Relaxed structures: Sr3ZnTaNbO9

In Sr3ZnTaNbO9, every Sr atom was replaced by Ca, Ba or Pb. Each began in the structure of Sr3ZnTaNbO9, and the atoms and the lattice relaxed within its symmetry.

Ca3ZnTaNbO9 (P3m1), unstable to distortion according to a learned potential, relaxed in PBEsol (VASP):
{"group": "P3m1", "cell": {"a": 5.575, "c": 7.025}, "sites": [["Ca", "1a", 0, 0, 0.9505], ["Ca", "1b", "1/3", "2/3", 0.2884], ["Ca", "1c", "2/3", "1/3", 0.608], ["Nb", "1b", "1/3", "2/3", 0.8203], ["O", "3d", 0.0107, 0.5054, 0.018], ["O", "3d", 0.1633, 0.3266, 0.6921], ["O", "3d", 0.3485, 0.1743, 0.345], ["Ta", "1c", "2/3", "1/3", 0.1746], ["Zn", "1a", 0, 0, 0.4928]]}

Ca3ZnTaNbO9 (P3m1), unstable to distortion according to a learned potential, relaxed in r2SCAN (VASP):
{"group": "P3m1", "cell": {"a": 5.593, "c": 7.017}, "sites": [["Ca", "1a", 0, 0, 0.957], ["Ca", "1b", "1/3", "2/3", 0.2941], ["Ca", "1c", "2/3", "1/3", 0.6142], ["Nb", "1b", "1/3", "2/3", 0.8194], ["O", "3d", 0.0091, 0.5046, 0.0163], ["O", "3d", 0.1641, 0.3282, 0.6898], ["O", "3d", 0.3476, 0.1738, 0.3431], ["Ta", "1c", "2/3", "1/3", 0.175], ["Zn", "1a", 0, 0, 0.4928]]}

Ba3ZnTaNbO9 (P3m1), relaxed in PBEsol (VASP):
{"group": "P3m1", "cell": {"a": 5.755, "c": 7.077}, "sites": [["Ba", "1a", 0, 0, 0.0003], ["Ba", "1b", "1/3", "2/3", 0.3363], ["Ba", "1c", "2/3", "1/3", 0.6609], ["Nb", "1b", "1/3", "2/3", 0.8225], ["O", "3d", 0.1717, 0.3434, 0.6768], ["O", "3d", 0.343, 0.1715, 0.3253], ["O", "3d", 0.5003, 0.0006, 0.0007], ["Ta", "1c", "2/3", "1/3", 0.1742], ["Zn", "1a", 0, 0, 0.4976]]}

Ba3ZnTaNbO9 (P3m1), relaxed in r2SCAN (VASP):
{"group": "P3m1", "cell": {"a": 5.791, "c": 7.117}, "sites": [["Ba", "1a", 0, 0, 0.0004], ["Ba", "1b", "1/3", "2/3", 0.3356], ["Ba", "1c", "2/3", "1/3", 0.6616], ["Nb", "1b", "1/3", "2/3", 0.8221], ["O", "3d", 0.1724, 0.3447, 0.6771], ["O", "3d", 0.3444, 0.1722, 0.3249], ["O", "3d", 0.5006, 0.0012, 0.001], ["Ta", "1c", "2/3", "1/3", 0.1746], ["Zn", "1a", 0, 0, 0.4969]]}

Pb3ZnTaNbO9 (P3m1), unstable to distortion according to a learned potential, relaxed in PBEsol (VASP):
{"group": "P3m1", "cell": {"a": 5.697, "c": 7.082}, "sites": [["Nb", "1b", "1/3", "2/3", 0.8192], ["O", "3d", 0.0094, 0.5047, 0.0184], ["O", "3d", 0.1657, 0.3313, 0.6924], ["O", "3d", 0.3522, 0.1761, 0.3434], ["Pb", "1a", 0, 0, 0.9548], ["Pb", "1b", "1/3", "2/3", 0.2996], ["Pb", "1c", "2/3", "1/3", 0.6105], ["Ta", "1c", "2/3", "1/3", 0.1684], ["Zn", "1a", 0, 0, 0.4849]]}

Pb3ZnTaNbO9 (P3m1), unstable to distortion according to a learned potential, relaxed in r2SCAN (VASP):
{"group": "P3m1", "cell": {"a": 5.726, "c": 7.115}, "sites": [["Nb", "1b", "1/3", "2/3", 0.819], ["O", "3d", 0.0088, 0.5044, 0.0199], ["O", "3d", 0.1664, 0.3328, 0.6934], ["O", "3d", 0.3537, 0.1768, 0.3439], ["Pb", "1a", 0, 0, 0.9526], ["Pb", "1b", "1/3", "2/3", 0.2982], ["Pb", "1c", "2/3", "1/3", 0.6089], ["Ta", "1c", "2/3", "1/3", 0.1681], ["Zn", "1a", 0, 0, 0.4816]]}

Ba3ZnTaNbO9 (P3m1), held on the lattice of Sr3ZnTaNbO9, relaxed in HSE06 (VASP):
{"group": "P3m1", "cell": {"a": 5.669, "c": 6.981}, "sites": [["Ba", "1a", 0, 0, 0.0005], ["Ba", "1b", "1/3", "2/3", 0.3371], ["Ba", "1c", "2/3", "1/3", 0.6606], ["Nb", "1b", "1/3", "2/3", 0.8222], ["O", "3d", 0.1714, 0.3428, 0.6764], ["O", "3d", 0.342, 0.171, 0.3255], ["O", "3d", 0.5001, 0.0002, 0.0003], ["Ta", "1c", "2/3", "1/3", 0.1745], ["Zn", "1a", 0, 0, 0.4985]]}

Ba3ZnTaNbO9 (P3m1), held on the lattice of Sr3ZnTaNbO9, relaxed in PBEsol (VASP):
{"group": "P3m1", "cell": {"a": 5.656, "c": 6.961}, "sites": [["Ba", "1a", 0, 0, 0.0003], ["Ba", "1b", "1/3", "2/3", 0.3376], ["Ba", "1c", "2/3", "1/3", 0.6606], ["Nb", "1b", "1/3", "2/3", 0.8221], ["O", "3d", 0.17, 0.3401, 0.6749], ["O", "3d", 0.3397, 0.1699, 0.3267], ["O", "3d", 0.5001, 0.0002, 0.0002], ["Ta", "1c", "2/3", "1/3", 0.175], ["Zn", "1a", 0, 0, 0.4989]]}

Ba3ZnTaNbO9 (P3m1), held on the lattice of Sr3ZnTaNbO9, relaxed in r2SCAN (VASP):
{"group": "P3m1", "cell": {"a": 5.677, "c": 6.984}, "sites": [["Ba", "1a", 0, 0, 0.0004], ["Ba", "1b", "1/3", "2/3", 0.3372], ["Ba", "1c", "2/3", "1/3", 0.661], ["Nb", "1b", "1/3", "2/3", 0.8218], ["O", "3d", 0.1705, 0.3409, 0.675], ["O", "3d", 0.3407, 0.1704, 0.3265], ["O", "3d", 0.5003, 0.0006, 0.0004], ["Ta", "1c", "2/3", "1/3", 0.1754], ["Zn", "1a", 0, 0, 0.4986]]}
